Relaxed structures: Ba5SrLa2In8

In Ba5SrLa2In8, every In atom was replaced by Zn, Cd or Sn. Each began in the structure of Ba5SrLa2In8, and the atoms and the lattice relaxed within its symmetry.

Ba5SrLa2In8 (I4/mmm), relaxed in HSE12:
{"group": "I4/mmm", "cell": {"a": 5.884, "c": 33.353}, "sites": [["Ba", "2b", 0, 0, 0.5], ["Ba", "4e", 0, 0, 0.1273], ["Ba", "4e", 0, 0, 0.3699], ["In", "8g", 0, 0.5, 0.0604], ["In", "8g", 0, 0.5, 0.1982], ["La", "4e", 0, 0, 0.2495], ["Sr", "2a", 0, 0, 0]]}

Ba5SrLa2Zn8 (I4/mmm), relaxed in PBEsol:
{"group": "I4/mmm", "cell": {"a": 5.491, "c": 31.226}, "sites": [["Ba", "2b", 0, 0, 0.5], ["Ba", "4e", 0, 0, 0.128], ["Ba", "4e", 0, 0, 0.3711], ["La", "4e", 0, 0, 0.2501], ["Sr", "2a", 0, 0, 0], ["Zn", "8g", 0, 0.5, 0.0613], ["Zn", "8g", 0, 0.5, 0.1988]]}

Ba5SrLa2Zn8 (I4/mmm), relaxed in HSE06:
{"group": "I4/mmm", "cell": {"a": 5.646, "c": 32.262}, "sites": [["Ba", "2b", 0, 0, 0.5], ["Ba", "4e", 0, 0, 0.1279], ["Ba", "4e", 0, 0, 0.3706], ["La", "4e", 0, 0, 0.2498], ["Sr", "2a", 0, 0, 0], ["Zn", "8g", 0, 0.5, 0.061], ["Zn", "8g", 0, 0.5, 0.1996]]}

Ba5SrLa2Zn8 (I4/mmm), relaxed in HSE12:
{"group": "I4/mmm", "cell": {"a": 5.65, "c": 32.304}, "sites": [["Ba", "2b", 0, 0, 0.5], ["Ba", "4e", 0, 0, 0.128], ["Ba", "4e", 0, 0, 0.3705], ["La", "4e", 0, 0, 0.2498], ["Sr", "2a", 0, 0, 0], ["Zn", "8g", 0, 0.5, 0.0609], ["Zn", "8g", 0, 0.5, 0.1997]]}

Ba5SrLa2Cd8 (I4/mmm), relaxed in PBEsol:
{"group": "I4/mmm", "cell": {"a": 5.701, "c": 32.717}, "sites": [["Ba", "2b", 0, 0, 0.5], ["Ba", "4e", 0, 0, 0.1274], ["Ba", "4e", 0, 0, 0.3715], ["Cd", "8g", 0, 0.5, 0.0612], ["Cd", "8g", 0, 0.5, 0.1967], ["La", "4e", 0, 0, 0.2499], ["Sr", "2a", 0, 0, 0]]}

Ba5SrLa2Cd8 (I4/mmm), relaxed in HSE06:
{"group": "I4/mmm", "cell": {"a": 5.852, "c": 33.611}, "sites": [["Ba", "2b", 0, 0, 0.5], ["Ba", "4e", 0, 0, 0.1278], ["Ba", "4e", 0, 0, 0.371], ["Cd", "8g", 0, 0.5, 0.0612], ["Cd", "8g", 0, 0.5, 0.1976], ["La", "4e", 0, 0, 0.2499], ["Sr", "2a", 0, 0, 0]]}

Ba5SrLa2Cd8 (I4/mmm), relaxed in HSE12:
{"group": "I4/mmm", "cell": {"a": 5.853, "c": 33.63}, "sites": [["Ba", "2b", 0, 0, 0.5], ["Ba", "4e", 0, 0, 0.1279], ["Ba", "4e", 0, 0, 0.371], ["Cd", "8g", 0, 0.5, 0.061], ["Cd", "8g", 0, 0.5, 0.1978], ["La", "4e", 0, 0, 0.2499], ["Sr", "2a", 0, 0, 0]]}

Ba5SrLa2Sn8 (I4/mmm), unstable to distortion according to a learned potential, relaxed in PBEsol:
{"group": "I4/mmm", "cell": {"a": 6.08, "c": 29.329}, "sites": [["Ba", "2b", 0, 0, 0.5], ["Ba", "4e", 0, 0, 0.1256], ["Ba", "4e", 0, 0, 0.3737], ["La", "4e", 0, 0, 0.2497], ["Sn", "8g", 0, 0.5, 0.0531], ["Sn", "8g", 0, 0.5, 0.2], ["Sr", "2a", 0, 0, 0]]}

Ba5SrLa2Sn8 (I4/mmm), unstable to distortion according to a learned potential, relaxed in HSE06:
{"group": "I4/mmm", "cell": {"a": 6.192, "c": 29.84}, "sites": [["Ba", "2b", 0, 0, 0.5], ["Ba", "4e", 0, 0, 0.1243], ["Ba", "4e", 0, 0, 0.375], ["La", "4e", 0, 0, 0.2497], ["Sn", "8g", 0, 0.5, 0.0507], ["Sn", "8g", 0, 0.5, 0.201], ["Sr", "2a", 0, 0, 0]]}

Ba5SrLa2Sn8 (I4/mmm), unstable to distortion according to a learned potential, relaxed in HSE12:
{"group": "I4/mmm", "cell": {"a": 6.192, "c": 29.8}, "sites": [["Ba", "2b", 0, 0, 0.5], ["Ba", "4e", 0, 0, 0.1242], ["Ba", "4e", 0, 0, 0.3751], ["La", "4e", 0, 0, 0.2497], ["Sn", "8g", 0, 0.5, 0.0504], ["Sn", "8g", 0, 0.5, 0.2011], ["Sr", "2a", 0, 0, 0]]}

Ba5SrLa2Cd8 (I4/mmm), held on the lattice of Ba5SrLa2In8, relaxed in r2SCAN:
{"group": "I4/mmm", "cell": {"a": 5.885, "c": 33.291}, "sites": [["Ba", "2b", 0, 0, 0.5], ["Ba", "4e", 0, 0, 0.1274], ["Ba", "4e", 0, 0, 0.3712], ["Cd", "8g", 0, 0.5, 0.0606], ["Cd", "8g", 0, 0.5, 0.1982], ["La", "4e", 0, 0, 0.2498], ["Sr", "2a", 0, 0, 0]]}

Ba5SrLa2Cd8 (I4/mmm), held on the lattice of Ba5SrLa2In8, relaxed in PBEsol:
{"group": "I4/mmm", "cell": {"a": 5.765, "c": 32.852}, "sites": [["Ba", "2b", 0, 0, 0.5], ["Ba", "4e", 0, 0, 0.1276], ["Ba", "4e", 0, 0, 0.3712], ["Cd", "8g", 0, 0.5, 0.0613], ["Cd", "8g", 0, 0.5, 0.1973], ["La", "4e", 0, 0, 0.2499], ["Sr", "2a", 0, 0, 0]]}

Ba5SrLa2Cd8 (I4/mmm), held on the lattice of Ba5SrLa2In8, relaxed in HSE06:
{"group": "I4/mmm", "cell": {"a": 5.884, "c": 33.411}, "sites": [["Ba", "2b", 0, 0, 0.5], ["Ba", "4e", 0, 0, 0.1277], ["Ba", "4e", 0, 0, 0.371], ["Cd", "8g", 0, 0.5, 0.061], ["Cd", "8g", 0, 0.5, 0.1978], ["La", "4e", 0, 0, 0.2499], ["Sr", "2a", 0, 0, 0]]}

Ba5SrLa2Cd8 (I4/mmm), held on the lattice of Ba5SrLa2In8, relaxed in HSE12:
{"group": "I4/mmm", "cell": {"a": 5.884, "c": 33.349}, "sites": [["Ba", "2b", 0, 0, 0.5], ["Ba", "4e", 0, 0, 0.1277], ["Ba", "4e", 0, 0, 0.3711], ["Cd", "8g", 0, 0.5, 0.0608], ["Cd", "8g", 0, 0.5, 0.1979], ["La", "4e", 0, 0, 0.2499], ["Sr", "2a", 0, 0, 0]]}
